Relaxed structures: Cd2HgZnTe4

The Cd and Hg atoms of Cd2HgZnTe4 were arranged in different patterns on the sites that they share. All patterns used one cell of 16 atoms with 6 of these sites, and the atoms and the lattice relaxed.

Cd2HgZnTe4 (P3m1), P3m1 order with 20% unlike pairs, relaxed in r2SCAN (VASP):
{"group": "P3m1", "cell": {"a": 4.551, "c": 15.007}, "sites": [["Cd", "1a", 0, 0, 0.499], ["Cd", "1b", "1/3", "2/3", 0.2418], ["Hg", "1b", "1/3", "2/3", 0.7551], ["Te", "1a", 0, 0, 0.3101], ["Te", "1a", 0, 0, 0.8239], ["Te", "1b", "1/3", "2/3", 0.0526], ["Te", "1b", "1/3", "2/3", 0.5664], ["Zn", "1a", 0, 0, 0.0011]]}

Cd2HgZnTe4 (P3m1), P3m1 order with 20% unlike pairs, relaxed in PBEsol (VASP):
{"group": "P3m1", "cell": {"a": 4.51, "c": 14.864}, "sites": [["Cd", "1b", "1/3", "2/3", 0.4989], ["Cd", "1c", "2/3", "1/3", 0.2419], ["Hg", "1c", "2/3", "1/3", 0.755], ["Te", "1b", "1/3", "2/3", 0.3101], ["Te", "1b", "1/3", "2/3", 0.8237], ["Te", "1c", "2/3", "1/3", 0.0526], ["Te", "1c", "2/3", "1/3", 0.5663], ["Zn", "1b", "1/3", "2/3", 0.0015]]}

Cd2HgZnTe4 (P3m1), P3m1 order with 40% unlike pairs, relaxed in r2SCAN (VASP):
{"group": "P3m1", "cell": {"a": 4.55, "c": 15.017}, "sites": [["Cd", "1c", "2/3", "1/3", 0.2442], ["Cd", "1c", "2/3", "1/3", 0.7581], ["Hg", "1b", "1/3", "2/3", 0.5018], ["Te", "1b", "1/3", "2/3", 0.1763], ["Te", "1b", "1/3", "2/3", 0.6903], ["Te", "1c", "2/3", "1/3", 0.4329], ["Te", "1c", "2/3", "1/3", 0.9473], ["Zn", "1b", "1/3", "2/3", 0.9991]]}

Cd2HgZnTe4 (P3m1), P3m1 order with 40% unlike pairs, relaxed in PBEsol (VASP):
{"group": "P3m1", "cell": {"a": 4.509, "c": 14.873}, "sites": [["Cd", "1b", "1/3", "2/3", 0.2419], ["Cd", "1b", "1/3", "2/3", 0.7557], ["Hg", "1a", 0, 0, 0.4983], ["Te", "1a", 0, 0, 0.3097], ["Te", "1a", 0, 0, 0.8235], ["Te", "1b", "1/3", "2/3", 0.0527], ["Te", "1b", "1/3", "2/3", 0.5671], ["Zn", "1a", 0, 0, 0.0011]]}

Cd2HgZnTe4 (P3m1), P3m1 order with 30% unlike pairs, relaxed in r2SCAN (VASP):
{"group": "P3m1", "cell": {"a": 4.549, "c": 30.039}, "sites": [["Cd", "1b", "1/3", "2/3", 0.2504], ["Cd", "1c", "2/3", "1/3", 0.1222], ["Cd", "1c", "2/3", "1/3", 0.6222], ["Cd", "1c", "2/3", "1/3", 0.8791], ["Hg", "1b", "1/3", "2/3", 0.751], ["Hg", "1c", "2/3", "1/3", 0.3795], ["Te", "1b", "1/3", "2/3", 0.0881], ["Te", "1b", "1/3", "2/3", 0.3447], ["Te", "1b", "1/3", "2/3", 0.5881], ["Te", "1b", "1/3", "2/3", 0.8452], ["Te", "1c", "2/3", "1/3", 0.2164], ["Te", "1c", "2/3", "1/3", 0.4739], ["Te", "1c", "2/3", "1/3", 0.7165], ["Te", "1c", "2/3", "1/3", 0.9737], ["Zn", "1b", "1/3", "2/3", 0.4995], ["Zn", "1b", "1/3", "2/3", 0.9996]]}

Cd2HgZnTe4 (P3m1), P3m1 order with 30% unlike pairs, relaxed in PBEsol (VASP):
{"group": "P3m1", "cell": {"a": 4.508, "c": 29.751}, "sites": [["Cd", "1b", "1/3", "2/3", 0.2503], ["Cd", "1c", "2/3", "1/3", 0.1223], ["Cd", "1c", "2/3", "1/3", 0.6222], ["Cd", "1c", "2/3", "1/3", 0.8791], ["Hg", "1b", "1/3", "2/3", 0.7509], ["Hg", "1c", "2/3", "1/3", 0.3793], ["Te", "1b", "1/3", "2/3", 0.0883], ["Te", "1b", "1/3", "2/3", 0.3446], ["Te", "1b", "1/3", "2/3", 0.5882], ["Te", "1b", "1/3", "2/3", 0.8452], ["Te", "1c", "2/3", "1/3", 0.2165], ["Te", "1c", "2/3", "1/3", 0.4738], ["Te", "1c", "2/3", "1/3", 0.7165], ["Te", "1c", "2/3", "1/3", 0.9737], ["Zn", "1b", "1/3", "2/3", 0.4994], ["Zn", "1b", "1/3", "2/3", 0.9995]]}

Cd2HgZnTe4 (P3m1), P3m1 order with 10% unlike pairs, relaxed in r2SCAN (VASP):
{"group": "P3m1", "cell": {"a": 4.549, "c": 30.043}, "sites": [["Cd", "1b", "1/3", "2/3", 0.2506], ["Cd", "1c", "2/3", "1/3", 0.1224], ["Cd", "1c", "2/3", "1/3", 0.379], ["Cd", "1c", "2/3", "1/3", 0.622], ["Hg", "1b", "1/3", "2/3", 0.7508], ["Hg", "1c", "2/3", "1/3", 0.8796], ["Te", "1b", "1/3", "2/3", 0.0883], ["Te", "1b", "1/3", "2/3", 0.3448], ["Te", "1b", "1/3", "2/3", 0.5879], ["Te", "1b", "1/3", "2/3", 0.8449], ["Te", "1c", "2/3", "1/3", 0.2166], ["Te", "1c", "2/3", "1/3", 0.4735], ["Te", "1c", "2/3", "1/3", 0.7162], ["Te", "1c", "2/3", "1/3", 0.9741], ["Zn", "1b", "1/3", "2/3", 0.4995], ["Zn", "1b", "1/3", "2/3", 0.9997]]}

Cd2HgZnTe4 (P3m1), P3m1 order with 10% unlike pairs, relaxed in PBEsol (VASP):
{"group": "P3m1", "cell": {"a": 4.508, "c": 29.754}, "sites": [["Cd", "1b", "1/3", "2/3", 0.2506], ["Cd", "1c", "2/3", "1/3", 0.1225], ["Cd", "1c", "2/3", "1/3", 0.379], ["Cd", "1c", "2/3", "1/3", 0.622], ["Hg", "1b", "1/3", "2/3", 0.7507], ["Hg", "1c", "2/3", "1/3", 0.8795], ["Te", "1b", "1/3", "2/3", 0.0885], ["Te", "1b", "1/3", "2/3", 0.3448], ["Te", "1b", "1/3", "2/3", 0.588], ["Te", "1b", "1/3", "2/3", 0.8449], ["Te", "1c", "2/3", "1/3", 0.2167], ["Te", "1c", "2/3", "1/3", 0.4735], ["Te", "1c", "2/3", "1/3", 0.7163], ["Te", "1c", "2/3", "1/3", 0.9741], ["Zn", "1b", "1/3", "2/3", 0.4993], ["Zn", "1b", "1/3", "2/3", 0.9997]]}
